Relaxed structures: CsPbIBr2

In CsPbIBr2, every Pb atom was replaced by Ca, Ge, Cd or Hg. Each began in the structure of CsPbIBr2, and the atoms and the lattice relaxed within its symmetry.

CsCaIBr2 (P4/mmm), unstable to distortion according to a learned potential, relaxed in PBE (VASP):
{"group": "P4/mmm", "cell": {"a": 5.766, "c": 6.275}, "sites": [["Br", "2e", 0, 0.5, 0.5], ["Ca", "1d", 0.5, 0.5, 0.5], ["Cs", "1a", 0, 0, 0], ["I", "1c", 0.5, 0.5, 0]]}

CsGeIBr2 (P4/mmm), unstable to distortion according to a learned potential, relaxed in r2SCAN (VASP):
{"group": "P4/mmm", "cell": {"a": 5.574, "c": 5.911}, "sites": [["Br", "2e", 0, 0.5, 0.5], ["Cs", "1a", 0, 0, 0], ["Ge", "1d", 0.5, 0.5, 0.5], ["I", "1c", 0.5, 0.5, 0]]}

CsGeIBr2 (P4/mmm), unstable to distortion according to a learned potential, relaxed in PBE (VASP):
{"group": "P4/mmm", "cell": {"a": 5.633, "c": 5.983}, "sites": [["Br", "2e", 0, 0.5, 0.5], ["Cs", "1a", 0, 0, 0], ["Ge", "1d", 0.5, 0.5, 0.5], ["I", "1c", 0.5, 0.5, 0]]}

CsCdIBr2 (P4/mmm), unstable to distortion according to a learned potential, relaxed in PBE (VASP):
{"group": "P4/mmm", "cell": {"a": 5.659, "c": 5.992}, "sites": [["Br", "2e", 0, 0.5, 0.5], ["Cd", "1d", 0.5, 0.5, 0.5], ["Cs", "1a", 0, 0, 0], ["I", "1c", 0.5, 0.5, 0]]}

CsHgIBr2 (P4/mmm), unstable to distortion according to a learned potential, relaxed in PBE (VASP):
{"group": "P4/mmm", "cell": {"a": 5.754, "c": 5.962}, "sites": [["Br", "2e", 0, 0.5, 0.5], ["Cs", "1a", 0, 0, 0], ["Hg", "1d", 0.5, 0.5, 0.5], ["I", "1c", 0.5, 0.5, 0]]}

CsCdIBr2 (P4/mmm), held on the lattice of CsPbIBr2, relaxed in r2SCAN (VASP):
{"group": "P4/mmm", "cell": {"a": 5.948, "c": 6.362}, "sites": [["Br", "2e", 0, 0.5, 0.5], ["Cd", "1d", 0.5, 0.5, 0.5], ["Cs", "1a", 0, 0, 0], ["I", "1c", 0.5, 0.5, 0]]}

CsCdIBr2 (P4/mmm), held on the lattice of CsPbIBr2, relaxed in PBE (VASP):
{"group": "P4/mmm", "cell": {"a": 6.008, "c": 6.43}, "sites": [["Br", "2e", 0, 0.5, 0.5], ["Cd", "1d", 0.5, 0.5, 0.5], ["Cs", "1a", 0, 0, 0], ["I", "1c", 0.5, 0.5, 0]]}
